Relaxed structures: In6GaP5As2

In In6GaP5As2, one As atom in 6 (site 1 of 2) was replaced by Sb or Te. All runs used one cell of 42 atoms, in which the atoms and the lattice relaxed.

In6GaP5As2 (Cm), relaxed in r2SCAN:
{"group": "Cm", "cell": {"a": 7.224, "b": 4.171, "c": 24.023, "beta": 95.76}, "sites": [["As", "2a", 0.2488, 0.5, 0.2464], ["As", "2a", 0.4657, 0, 0.397], ["Ga", "2a", 0.0721, 0.5, 0.7163], ["In", "2a", 0.1459, 0, 0.4376], ["In", "2a", 0.2121, 0.5, 0.1363], ["In", "2a", 0.2836, 0, 0.8507], ["In", "2a", 0.3601, 0.5, 0.5803], ["In", "2a", 0.429, 0, 0.287], ["In", "2a", 0.4978, 0.5, 0.9935], ["P", "2a", 0.0335, 0, 0.1004], ["P", "2a", 0.105, 0.5, 0.8151], ["P", "2a", 0.1815, 0, 0.5443], ["P", "2a", 0.3192, 0, 0.9576], ["P", "2a", 0.3959, 0.5, 0.6876]]}

In6GaP5As2 (Cm), relaxed in PBEsol:
{"group": "Cm", "cell": {"a": 7.194, "b": 4.153, "c": 23.931, "beta": 95.76}, "sites": [["As", "2a", 0.2487, 0.5, 0.2462], ["As", "2a", 0.4657, 0, 0.397], ["Ga", "2a", 0.072, 0.5, 0.716], ["In", "2a", 0.1461, 0, 0.4382], ["In", "2a", 0.2119, 0.5, 0.1359], ["In", "2a", 0.2835, 0, 0.8506], ["In", "2a", 0.3603, 0.5, 0.5807], ["In", "2a", 0.429, 0, 0.2871], ["In", "2a", 0.4977, 0.5, 0.9932], ["P", "2a", 0.0333, 0, 0.1001], ["P", "2a", 0.105, 0.5, 0.8151], ["P", "2a", 0.1816, 0, 0.5447], ["P", "2a", 0.3191, 0, 0.9575], ["P", "2a", 0.396, 0.5, 0.6879]]}

In6GaP5As2 (Cm), relaxed in r2SCAN+rVV10:
{"group": "Cm", "cell": {"a": 7.196, "b": 4.155, "c": 23.939, "beta": 95.76}, "sites": [["As", "2a", 0.2488, 0.5, 0.2464], ["As", "2a", 0.4656, 0, 0.3969], ["Ga", "2a", 0.0721, 0.5, 0.7161], ["In", "2a", 0.1459, 0, 0.4376], ["In", "2a", 0.2121, 0.5, 0.1363], ["In", "2a", 0.2836, 0, 0.8507], ["In", "2a", 0.3602, 0.5, 0.5804], ["In", "2a", 0.429, 0, 0.2871], ["In", "2a", 0.4978, 0.5, 0.9935], ["P", "2a", 0.0334, 0, 0.1004], ["P", "2a", 0.105, 0.5, 0.815], ["P", "2a", 0.1815, 0, 0.5443], ["P", "2a", 0.3192, 0, 0.9576], ["P", "2a", 0.3959, 0.5, 0.6877]]}

Sb substituting for As (site 1 of 2) in In6GaP5As2 (Cm), 1 in 6, relaxed in r2SCAN:
42
Lattice="6.2786 -3.6249 -0.0003 6.2786 3.6249 -0.0001 -2.0936 1.2088 23.9947" pbc="T T T"
In -0.012 0.007 0.195
In 4.198 0.007 0.195
In 8.372 -0.014 0.195
P 4.178 -2.412 1.045
P 2.093 1.199 1.045
P 6.287 1.213 1.045
In 4.184 -2.416 3.601
In 2.092 1.206 3.601
In 6.28 1.21 3.601
P 2.093 -1.209 4.448
P 6.278 -1.208 4.442
P 4.185 2.416 4.442
Ga 2.093 -1.209 6.809
Ga 6.278 -1.207 6.805
Ga 4.185 2.416 6.805
P -0.001 0 7.482
P 4.186 0 7.49
P 8.371 0 7.49
In -0.001 0.001 10.046
In 4.185 0.001 10.058
In 8.371 0 10.058
P 4.189 -2.419 10.906
P 2.088 1.206 10.906
P 6.278 1.214 10.906
In 4.189 -2.419 13.458
In 2.088 1.206 13.458
In 6.278 1.213 13.458
As 2.104 -1.215 14.421
As 6.278 -1.195 14.421
As 4.174 2.41 14.421
In 2.195 -1.267 17.046
In 6.278 -1.09 17.045
In 4.083 2.358 17.045
Sb -0.001 0 18.078
As 4.185 0 18.093
As 8.371 0 18.093
In 4.185 0 20.744
In 8.371 0 20.744
In 0 0 20.854
P 4.169 -2.407 21.632
P 2.108 1.218 21.633
P 6.278 1.19 21.632

Sb substituting for As (site 1 of 2) in In6GaP5As2 (Cm), 1 in 6, relaxed in PBEsol:
42
Lattice="6.2504 -3.6087 -0.0004 6.2504 3.6087 -0.0002 -2.0847 1.2036 23.9129" pbc="T T T"
In -0.012 0.007 0.203
In 4.179 0.007 0.204
In 8.334 -0.014 0.204
P 4.159 -2.401 1.046
P 2.083 1.193 1.046
P 6.259 1.208 1.046
In 4.165 -2.405 3.593
In 2.083 1.201 3.593
In 6.252 1.205 3.593
P 2.084 -1.203 4.435
P 6.25 -1.202 4.429
P 4.166 2.406 4.429
Ga 2.084 -1.203 6.795
Ga 6.25 -1.202 6.791
Ga 4.165 2.406 6.791
P -0.001 0.001 7.449
P 4.167 0.001 7.458
P 8.333 0 7.457
In -0.001 0.001 9.998
In 4.167 0.001 10.011
In 8.333 0 10.01
P 4.17 -2.408 10.859
P 2.078 1.2 10.859
P 6.25 1.209 10.859
In 4.17 -2.408 13.395
In 2.079 1.201 13.395
In 6.25 1.208 13.395
As 2.094 -1.209 14.367
As 6.25 -1.19 14.367
As 4.156 2.4 14.367
In 2.185 -1.262 16.978
In 6.25 -1.084 16.977
In 4.064 2.347 16.978
Sb -0.001 0 18.026
As 4.166 0.001 18.04
As 8.333 0 18.04
In 4.166 0.001 20.687
In 8.333 0 20.687
In -0.001 0 20.796
P 4.15 -2.396 21.566
P 2.099 1.213 21.566
P 6.25 1.185 21.566

Sb substituting for As (site 1 of 2) in In6GaP5As2 (Cm), 1 in 6, relaxed in r2SCAN+rVV10:
42
Lattice="6.2537 -3.6106 -0.0003 6.2537 3.6106 -0.0001 -2.0854 1.204 23.9096" pbc="T T T"
In -0.012 0.007 0.194
In 4.181 0.007 0.194
In 8.338 -0.014 0.194
P 4.161 -2.402 1.042
P 2.085 1.194 1.042
P 6.262 1.209 1.042
In 4.167 -2.406 3.588
In 2.084 1.201 3.589
In 6.256 1.205 3.588
P 2.085 -1.204 4.434
P 6.254 -1.203 4.427
P 4.168 2.407 4.428
Ga 2.085 -1.204 6.787
Ga 6.253 -1.202 6.783
Ga 4.168 2.407 6.784
P -0.001 0 7.453
P 4.169 0 7.462
P 8.338 0 7.461
In -0.001 0.001 10.008
In 4.169 0.001 10.021
In 8.338 0 10.021
P 4.173 -2.409 10.867
P 2.079 1.201 10.867
P 6.253 1.209 10.867
In 4.173 -2.409 13.41
In 2.08 1.201 13.41
In 6.253 1.209 13.41
As 2.095 -1.21 14.371
As 6.253 -1.191 14.37
As 4.158 2.401 14.37
In 2.187 -1.263 16.983
In 6.253 -1.084 16.983
In 4.066 2.348 16.983
Sb -0.001 0 18.015
As 4.169 0 18.031
As 8.338 0 18.031
In 4.169 0 20.67
In 8.338 0 20.67
In 0 0 20.78
P 4.152 -2.397 21.555
P 2.101 1.213 21.556
P 6.253 1.185 21.556

Te substituting for As (site 1 of 2) in In6GaP5As2 (Cm), 1 in 6, relaxed in r2SCAN:
42
Lattice="6.2933 -3.6334 -0.0016 6.2933 3.6335 -0.0008 -2.1024 1.2138 24.0965" pbc="T T T"
In -0.011 0.007 0.239
In 4.207 0.007 0.239
In 8.391 -0.014 0.238
P 4.188 -2.418 1.066
P 2.098 1.202 1.067
P 6.301 1.215 1.066
In 4.193 -2.421 3.637
In 2.096 1.211 3.638
In 6.293 1.213 3.637
P 2.097 -1.21 4.471
P 6.292 -1.21 4.466
P 4.194 2.423 4.467
Ga 2.093 -1.209 6.842
Ga 6.289 -1.208 6.839
Ga 4.191 2.425 6.84
P -0.004 0.002 7.498
P 4.192 0.002 7.498
P 8.388 0.002 7.497
In -0.003 0.002 10.056
In 4.193 0.002 10.057
In 8.388 0.001 10.056
P 4.194 -2.422 10.921
P 2.094 1.212 10.922
P 6.291 1.214 10.921
In 4.179 -2.413 13.463
In 2.104 1.22 13.463
In 6.289 1.201 13.462
As 2.087 -1.205 14.447
As 6.289 -1.216 14.446
As 4.197 2.429 14.447
In 2.269 -1.31 17.052
In 6.293 -1.015 17.052
In 4.026 2.325 17.052
Te 0 0 18.188
As 4.195 0.001 18.2
As 8.39 0 18.199
In 4.194 0.001 20.888
In 8.389 0.001 20.887
In -0.002 0.001 21.1
P 4.169 -2.407 21.747
P 2.12 1.226 21.748
P 6.291 1.185 21.747

Te substituting for As (site 1 of 2) in In6GaP5As2 (Cm), 1 in 6, relaxed in PBEsol:
42
Lattice="6.2566 -3.6123 -0.0016 6.2631 3.6234 -0.0008 -2.0901 1.2067 23.9632" pbc="T T T"
In -0.007 0.004 0.241
In 4.189 0.007 0.24
In 8.351 -0.008 0.239
P 4.166 -2.405 1.058
P 2.091 1.198 1.059
P 6.271 1.214 1.058
In 4.168 -2.407 3.616
In 2.086 1.207 3.616
In 6.261 1.213 3.616
P 2.083 -1.202 4.443
P 6.256 -1.199 4.438
P 4.173 2.417 4.439
Ga 2.083 -1.203 6.807
Ga 6.256 -1.199 6.804
Ga 4.173 2.417 6.805
P 8.342 0.01 7.45
P -0.004 0.003 7.451
P 4.169 0.006 7.451
In -0.004 0.002 9.998
In 4.17 0.006 9.998
In 8.343 0.009 9.997
P 4.168 -2.406 10.856
P 2.082 1.21 10.857
P 6.257 1.215 10.856
In 4.153 -2.397 13.384
In 2.097 1.219 13.384
In 6.256 1.198 13.384
As 2.069 -1.195 14.365
As 6.252 -1.207 14.367
As 4.178 2.424 14.367
In 2.255 -1.302 16.958
In 6.261 -1.01 16.961
In 4.011 2.318 16.962
Te 0 0 18.091
As 4.172 0.003 18.11
As 8.347 0.008 18.109
In 4.171 0.006 20.78
In 8.344 0.009 20.779
In -0.004 0.002 20.981
P 4.141 -2.391 21.631
P 2.107 1.224 21.631
P 6.257 1.187 21.63

Te substituting for As (site 1 of 2) in In6GaP5As2 (Cm), 1 in 6, relaxed in r2SCAN+rVV10:
42
Lattice="6.2597 -3.614 -0.0086 6.2659 3.6248 -0.0043 -2.1112 1.2189 23.99" pbc="T T T"
In -0.012 0.007 0.238
In 4.188 0.01 0.233
In 8.351 -0.007 0.229
P 4.164 -2.404 1.055
P 2.088 1.199 1.059
P 6.271 1.217 1.055
In 4.163 -2.403 3.616
In 2.08 1.212 3.62
In 6.256 1.218 3.616
P 2.077 -1.199 4.447
P 6.252 -1.195 4.439
P 4.167 2.422 4.443
Ga 2.079 -1.2 6.811
Ga 6.254 -1.197 6.804
Ga 4.17 2.421 6.808
P -0.01 0.006 7.46
P 4.166 0.009 7.456
P 8.341 0.012 7.452
In -0.01 0.006 10.009
In 4.166 0.009 10.005
In 8.341 0.013 10.001
P 4.165 -2.404 10.868
P 2.078 1.213 10.871
P 6.254 1.219 10.867
In 4.15 -2.396 13.397
In 2.09 1.223 13.401
In 6.252 1.203 13.397
As 2.066 -1.193 14.38
As 6.25 -1.203 14.38
As 4.173 2.428 14.384
In 2.247 -1.297 16.971
In 6.252 -1 16.972
In 3.998 2.324 16.976
Te -0.011 0.006 18.109
As 4.163 0.009 18.12
As 8.34 0.015 18.116
In 4.149 0.019 20.79
In 8.324 0.022 20.785
In -0.028 0.016 21.005
P 4.119 -2.378 21.644
P 2.085 1.238 21.648
P 6.237 1.2 21.643
